Li4SnPbS4Se2 (Cm)

Li4SnPbS4Se2 was built from Cu2SnS2Se (Cmc21) by replacing Cu by Li, then replacing 50% of the Sn by Pb in an ordered pattern.

Method
VASP relaxed the cell in HSE06, with PBE PAW potentials (Li_sv, S, Se, Sn_d, Pb_d), a 520 eV cutoff, Gaussian smearing of 0.02 eV, 25% exact exchange screened at 0.2 1/Å, and energies, forces and stresses corrected to twice the k-points along each axis by r2SCAN's change. A copy was also relaxed with r2SCAN (VASP) and the machine-learned potential PET-OMAD-S.

Computing times, on virtual CPUs of a shared Intel Xeon server
Method | k-points | One run
HSE06 (VASP) | 3×3×3 | 4.5 min on 12 CPUs
r2SCAN (VASP) | 4×4×4 | 6.7 min on 1 CPU
LAK (VASP) | 4×4×4 | 2.7 min on 2 CPUs
TM (VASP) | 4×4×4 | 66 min on 1 CPU
PET-OMAD-S | n/a | under 1 s on 1 CPU
One run is the wall time to compute the 12-atom cell from scratch, at fixed geometry with those k-points, plus any analysis of its bands, orbitals and charges, which differs between methods. Semilocal runs correct the energies, forces and stresses of HSE06 (VASP) for a coarse k-mesh, and a single run's time leaves them out.

Spin-orbit coupling is left out of the properties listed below, though the crystal holds Pb. The formation energy's elemental references include the S8 molecule. The HSE06 k-mesh is coarse, which can put its gap about 0.05 eV off.

Structure
The crystal is monoclinic (Cm). Its primitive cell in POSCAR format:
Li4SnPbS4Se2
1.0
6.1128 -3.5166 0.004
6.1128 3.5166 -0.004
0 -0.0075 6.6375
S Li Se Pb Sn
4 4 2 1 1
Direct
0.0049 0.3377 0.3628
0.0064 0.6654 0.8636
0.6623 0.9951 0.3628
0.3346 0.9936 0.8636
0.029 0.3326 0.9969
0.9744 0.6699 0.5004
0.6674 0.971 0.9969
0.3301 0.0256 0.5004
0.6698 0.3302 0.8712
0.3203 0.6797 0.358
0.6863 0.3137 0.4646
0.3146 0.6854 0.9667

Properties
Method | Band gap (eV) | Formation energy (eV/atom) | Volume per atom (Å³) | Bulk modulus (GPa)
HSE06 | 2.29 | −0.881 | 23.78 | n/a
r2SCAN | 1.53 | −0.953 | 23.75 | n/a
PET-OMAD-S | n/a | −0.789 | 23.27 | 30

In HSE06 the gap is indirect; the valence edge is mainly S p and Se p.

Stability
At 0 K, PET-OMAD-S finds no imaginary vibration at the zone centre.